Relaxed structures: CaMg2Cu2

In CaMg2Cu2, one Cu atom in 10 was replaced by Co or Zn. All runs used one cell of 25 atoms, in which the atoms and the lattice relaxed.

CaMg2Cu2 (I4/mmm), relaxed in r2SCAN+rVV10:
{"group": "I4/mmm", "cell": {"a": 4.181, "c": 11.57}, "sites": [["Ca", "2a", 0, 0, 0], ["Cu", "4e", 0, 0, 0.398], ["Mg", "4d", 0, 0.5, 0.25]]}

Co substituting for Cu in CaMg2Cu2 (I4/mmm), 1 in 10, relaxed in r2SCAN:
{"group": "I4", "cell": {"a": 9.366, "c": 11.529}, "sites": [["Ca", "2a", 0, 0, 0.1995], ["Ca", "8c", 0.0988, 0.7056, 0.7023], ["Co", "2a", 0, 0, 0.8006], ["Cu", "2a", 0, 0, 0.6014], ["Cu", "8c", 0.0977, 0.7002, 0.3027], ["Cu", "8c", 0.0991, 0.701, 0.0978], ["Mg", "4b", 0, 0.5, 0.4517], ["Mg", "8c", 0.0986, 0.1966, 0.9452], ["Mg", "8c", 0.1009, 0.1991, 0.4508]]}

Co substituting for Cu in CaMg2Cu2 (I4/mmm), 1 in 10, relaxed in PBEsol:
{"group": "I4", "cell": {"a": 9.293, "c": 11.498}, "sites": [["Ca", "2a", 0, 0, 0.1995], ["Ca", "8c", 0.0986, 0.7063, 0.7024], ["Co", "2a", 0, 0, 0.8008], ["Cu", "2a", 0, 0, 0.6012], ["Cu", "8c", 0.0974, 0.7001, 0.3026], ["Cu", "8c", 0.0991, 0.7013, 0.0978], ["Mg", "4b", 0, 0.5, 0.4518], ["Mg", "8c", 0.0986, 0.1968, 0.9452], ["Mg", "8c", 0.1012, 0.1991, 0.4508]]}

Co substituting for Cu in CaMg2Cu2 (I4/mmm), 1 in 10, relaxed in r2SCAN+rVV10:
{"group": "I4", "cell": {"a": 9.331, "c": 11.494}, "sites": [["Ca", "2a", 0, 0, 0.1995], ["Ca", "8c", 0.0989, 0.7054, 0.7022], ["Co", "2a", 0, 0, 0.8003], ["Cu", "2a", 0, 0, 0.6012], ["Cu", "8c", 0.0977, 0.7001, 0.3026], ["Cu", "8c", 0.0991, 0.7011, 0.0979], ["Mg", "4b", 0, 0.5, 0.4517], ["Mg", "8c", 0.0986, 0.1967, 0.9453], ["Mg", "8c", 0.1009, 0.1991, 0.4509]]}

Zn substituting for Cu in CaMg2Cu2 (I4/mmm), 1 in 10, relaxed in r2SCAN:
{"group": "I4", "cell": {"a": 9.433, "c": 11.596}, "sites": [["Ca", "2a", 0, 0, 0.2011], ["Ca", "8c", 0.1008, 0.6966, 0.6994], ["Cu", "2a", 0, 0, 0.5922], ["Cu", "8c", 0.1004, 0.6998, 0.0983], ["Cu", "8c", 0.1012, 0.6997, 0.3025], ["Mg", "4b", 0, 0.5, 0.45], ["Mg", "8c", 0.0992, 0.2009, 0.4496], ["Mg", "8c", 0.1009, 0.202, 0.9527], ["Zn", "2a", 0, 0, 0.7965]]}

Zn substituting for Cu in CaMg2Cu2 (I4/mmm), 1 in 10, relaxed in PBEsol:
{"group": "I4", "cell": {"a": 9.363, "c": 11.557}, "sites": [["Ca", "2a", 0, 0, 0.2011], ["Ca", "8c", 0.101, 0.6961, 0.6993], ["Cu", "2a", 0, 0, 0.5922], ["Cu", "8c", 0.1006, 0.6996, 0.0983], ["Cu", "8c", 0.1014, 0.6995, 0.3026], ["Mg", "4b", 0, 0.5, 0.4499], ["Mg", "8c", 0.0992, 0.2009, 0.4495], ["Mg", "8c", 0.1009, 0.202, 0.9529], ["Zn", "2a", 0, 0, 0.7965]]}

Zn substituting for Cu in CaMg2Cu2 (I4/mmm), 1 in 10, relaxed in r2SCAN+rVV10:
{"group": "I4", "cell": {"a": 9.396, "c": 11.564}, "sites": [["Ca", "2a", 0, 0, 0.2011], ["Ca", "8c", 0.1008, 0.6966, 0.6994], ["Cu", "2a", 0, 0, 0.5923], ["Cu", "8c", 0.1005, 0.6998, 0.0984], ["Cu", "8c", 0.1012, 0.6996, 0.3025], ["Mg", "4b", 0, 0.5, 0.45], ["Mg", "8c", 0.0993, 0.2009, 0.4496], ["Mg", "8c", 0.1009, 0.202, 0.9527], ["Zn", "2a", 0, 0, 0.7965]]}
